Relaxed structures: Ag2In

Hydrostatic pressure was applied to Ag2In. The atoms and the lattice relaxed at each pressure.

Ag2In (P63/mmc), at 2.5 GPa, relaxed in PBE (VASP):
{"group": "P6_3/mmc", "cell": {"a": 4.787, "c": 5.791}, "sites": [["Ag", "2a", 0, 0, 0], ["Ag", "2d", "1/3", "2/3", 0.75], ["In", "2c", "1/3", "2/3", 0.25]]}

Ag2In (P63/mmc), at 5 GPa, relaxed in PBE (VASP):
{"group": "P6_3/mmc", "cell": {"a": 4.746, "c": 5.737}, "sites": [["Ag", "2a", 0, 0, 0], ["Ag", "2d", "1/3", "2/3", 0.75], ["In", "2c", "1/3", "2/3", 0.25]]}

Ag2In (P63/mmc), at 10 GPa, relaxed in PBE (VASP):
{"group": "P6_3/mmc", "cell": {"a": 4.678, "c": 5.647}, "sites": [["Ag", "2a", 0, 0, 0], ["Ag", "2d", "1/3", "2/3", 0.75], ["In", "2c", "1/3", "2/3", 0.25]]}
